Computed properties of YTaSe3S3 (Pm)

YTaSe3S3 was derived from YTaS6 (Pm; itself made from TiS3 by substitution) by replacing 50% of the S by Se in an ordered pattern.

Method
r2SCAN+D3(BJ): meta-GGA DFT (VASP), gave the structure
PBE+D3(BJ): plane-wave DFT (VASP), relaxed for itself

Computing times, on virtual CPUs of a shared server
Method | k-points | One run
r2SCAN+D3(BJ) (VASP) | 8×11×4 | not given
r2SCAN+D3(BJ) (GPAW) | 8×11×4 | 3.5 min on 8 CPUs
PBE+D3(BJ) (VASP) | 8×11×4 | not given
r2SCAN (VASP) | 8×11×4 | not given
One run is the wall time to compute the 8-atom cell from scratch, at fixed geometry with those k-points, plus any analysis of its bands, orbitals and charges, which differs between methods.

The formation energy's elemental references include the S8 molecule.

Structure
The crystal is monoclinic (Pm). Its primitive cell in JSON:
{"lattice_angstrom": [[5.2394, 0.0, -0.0491], [0.0, 3.6235, 0.0], [-1.1992, 0.0, 9.302]], "species": ["Se", "Se", "Se", "S", "S", "S", "Y", "Ta"], "fractional": [[0.8661, 0.5, 0.1563], [0.1383, 0.0, 0.8668], [0.7608, 0.5, 0.5383], [0.2295, 0.0, 0.4279], [0.5508, 0.0, 0.8331], [0.4582, 0.5, 0.1868], [0.2892, 0.5, 0.654], [0.707, 0.0, 0.3367]]}

Y has 4 S at 2.71 to 2.77 and 4 Se at 2.83 to 2.89 Å; Ta has 4 S at 2.54 to 2.75 and 4 Se at 2.61 to 2.69 Å.

Stability
Its r2SCAN+D3(BJ) energy of mixing from YTaS6 and YTaSe6 in the Pm structure is +20 meV/atom.

Properties
Method | Formation energy (eV/atom) | Volume per atom (Å³)
r2SCAN+D3(BJ) | −1.103 | 22.05
PBE+D3(BJ) | −0.989 | 21.24

It has no band gap in r2SCAN+D3(BJ).